Relaxed structures: CrRh2Te4

Films of CrRh2Te4 with (110) faces were cut to different thicknesses. Each has the bulk's composition, and bare surfaces. The in-plane lattice was held at the bulk's, and all atoms relaxed.

CrRh2Te4 (C2/m), spin-polarized, relaxed in r2SCAN (doubtful):
{"group": "C2/m", "cell": {"a": 13.451, "b": 4.044, "c": 7.029, "beta": 121.06}, "sites": [["Cr", "2a", 0, 0, 0], ["Rh", "4i", 0.2485, 0.5, 0.7392], ["Te", "4i", 0.1328, 0.5, 0.9635], ["Te", "4i", 0.1342, 0, 0.4705]]}

The (110) surface of CrRh2Te4 (C2/m), 3.8 Å film, spin-polarized, relaxed in PBEsol:
7
Lattice="6.6988 0 0 -3.183 6.0188 0 0 0 15.794" pbc="T T F"
Te 0.91 1.394 6.427
Te 4.917 3.115 6.826
Cr 5.496 0.703 7.897
Rh 2.899 1.955 7.859
Rh -1.789 5.47 7.935
Te 2.891 4.309 8.968
Te 3.383 0.012 9.367

The (110) surface of CrRh2Te4 (C2/m), 3.8 Å film, spin-polarized, relaxed in r2SCAN (doubtful):
7
Lattice="7.0219 -0.1203 0 -3.4446 6.1708 0 0 0 15.794" pbc="T T F"
Te 0.946 1.413 6.465
Te 4.992 3.038 6.847
Cr 5.748 0.615 7.897
Rh 2.921 1.958 7.937
Rh -1.891 5.564 7.857
Te 3.06 4.363 8.947
Te 0.084 6.109 9.329

The (110) surface of CrRh2Te4 (C2/m), 7.5 Å film, spin-polarized, relaxed in PBEsol:
14
Lattice="6.6988 0 0 -3.183 6.0188 0 0 0 19.5594" pbc="T T F"
Te 1.06 0.647 6.606
Rh 3.177 2.019 7.19
Te -1.305 3.36 7.284
Cr 5.489 0.786 7.951
Te 2.168 4.094 8.316
Rh -2.266 5.314 8.918
Te 3.15 0.638 9.314
Te -0.06 1.471 10.245
Rh 2.173 2.813 10.641
Te 4.437 4.033 11.243
Cr 4.299 1.323 11.609
Te 1.211 4.767 12.276
Rh 6.611 0.09 12.37
Te 2.03 1.462 12.954

The (110) surface of CrRh2Te4 (C2/m), 7.5 Å film, spin-polarized, relaxed in r2SCAN:
14
Lattice="7.0219 -0.1203 0 -3.4446 6.1708 0 0 0 19.5594" pbc="T T F"
Te 0.959 0.743 6.555
Rh 3.138 2.09 7.088
Te -1.621 3.522 7.202
Cr 5.691 0.821 7.979
Te 2.237 4.104 8.382
Rh -2.528 5.487 8.868
Te 3.201 0.672 9.197
Te -0.001 1.414 10.362
Rh 2.284 2.77 10.691
Te 4.541 4.033 11.177
Cr 4.531 1.145 11.58
Te 1.377 4.735 12.358
Rh -3.382 6.167 12.471
Te 2.241 1.343 13.005

The (110) surface of CrRh2Te4 (C2/m), 11.3 Å film, spin-polarized, relaxed in PBEsol:
21
Lattice="6.6988 0 0 -3.183 6.0188 0 0 0 23.3248" pbc="T T F"
Te 1.026 0.687 6.579
Rh 3.159 2.015 7.203
Te -1.324 3.368 7.272
Cr 5.486 0.809 7.978
Te 2.127 4.079 8.315
Rh -2.298 5.306 8.871
Te 3.138 0.644 9.327
Te -0.093 1.378 10.293
Rh 2.114 2.804 10.674
Te 4.368 4.079 11.188
Cr 4.293 1.406 11.662
Te 1.034 4.752 12.137
Rh 6.471 0.008 12.651
Te 1.979 1.433 13.032
Te 5.447 2.168 13.998
Rh 1.001 3.524 14.454
Te 3.275 4.751 15.01
Cr 3.099 2.003 15.346
Rh 5.426 0.797 16.122
Te 0.027 5.463 16.053
Te 0.86 2.124 16.746

The (110) surface of CrRh2Te4 (C2/m), 11.3 Å film, spin-polarized, relaxed in r2SCAN (doubtful):
21
Lattice="7.0219 -0.1203 0 -3.4446 6.1708 0 0 0 23.3248" pbc="T T F"
Te 0.875 0.781 6.516
Rh 3.052 2.103 7.082
Te -1.725 3.563 7.147
Cr 5.609 0.882 7.951
Te 2.132 4.12 8.34
Rh -2.632 5.499 8.815
Te 3.125 0.701 9.21
Te -0.132 1.411 10.312
Rh 2.133 2.813 10.672
Te 4.408 4.115 11.146
Cr 4.474 1.351 11.662
Te 1.096 4.757 12.179
Rh 6.816 -0.111 12.653
Te 2.058 1.41 13.013
Te 5.824 2.001 14.115
Rh 1.114 3.493 14.51
Te 3.372 4.753 14.985
Cr 3.339 1.82 15.374
Rh 5.897 0.598 16.243
Te 0.207 5.429 16.178
Te 1.051 2.041 16.809
